Crystal record: Cs2Sb2SeTe3 (P1)

This crystal was built from Rb2Sb2STe3 (P1) by replacing Rb by Cs, then replacing S by Se.

How was it computed?
Our DFT code relaxed the cell in r2SCAN, with our DFT code's soft PAW datasets, plane waves to 500 eV, Gaussian smearing of 0.02 eV. That geometry also served for the hybrid HSE06 (VASP). A copy was also relaxed with PBEsol (our DFT code).

Computing times, on virtual CPUs of a shared AMD EPYC server
Method | k-points | One run
r2SCAN (our DFT code) | 4×4×3 | 2.4 min on 1 CPU
PBEsol (our DFT code) | 4×4×3 | 86 s on 1 CPU
r2SCAN+D4 (our DFT code) | 4×4×3 | 1.7 min on 1 CPU
MS0 (VASP) | 4×4×3 | not given
DSH (VASP) | 2×2×2 | not given
HSE06 (VASP) | 3×3×3 | not given
One run is the wall time to compute the 8-atom cell from scratch, at fixed geometry with those k-points, plus any analysis of its bands, orbitals and charges, which differs between methods. One run of DSH (VASP) leaves out the run for its permittivity. Semilocal runs correct the energies, forces and stresses of HSE06 (VASP) for a coarse k-mesh, and a single run's time leaves them out.

An atom moved by 1.1 Å as the cell relaxed, so its bonds may not be those that it was built with. The cell's proportions changed by 34% as it relaxed. Spin-orbit coupling is left out of the properties listed below, though the crystal holds Sb and Te. The HSE06 k-mesh is coarse, which can put its gap about 0.05 eV off.

Where are the atoms?
The crystal is triclinic (P1). Its primitive cell in POSCAR format:
Cs2Sb2SeTe3
1.0
7.3427 -0.1489 0.4121
-1.0162 7.6217 -0.3457
-1.8871 -3.3683 6.6856
Se Cs Sb Te
1 2 2 3
Direct
0.4851 0.0776 0.0172
0.9745 0.0016 0.0357
0.3581 0.7239 0.4775
0.5766 0.4107 0.0201
0.6964 0.2457 0.4702
0.3535 0.2622 0.5718
0.8367 0.5969 0.4612
0.917 0.4305 0.9058

What does the calculation predict?
Band gap (eV): r2SCAN gives 1.46, HSE06 gives 1.84, PBEsol gives 1.11
Formation energy (eV/atom): r2SCAN gives −0.681, PBEsol gives −0.524
Volume per atom (Å³): r2SCAN gives 46.48, PBEsol gives 43.53
Bulk modulus (GPa): PBEsol gives 8

In r2SCAN the gap is indirect; the valence edge is mainly Te p; the conduction edge is mainly Sb p and Te p.

What is known of its stability?
At 0 K, r2SCAN finds a vibration that is very soft or unstable.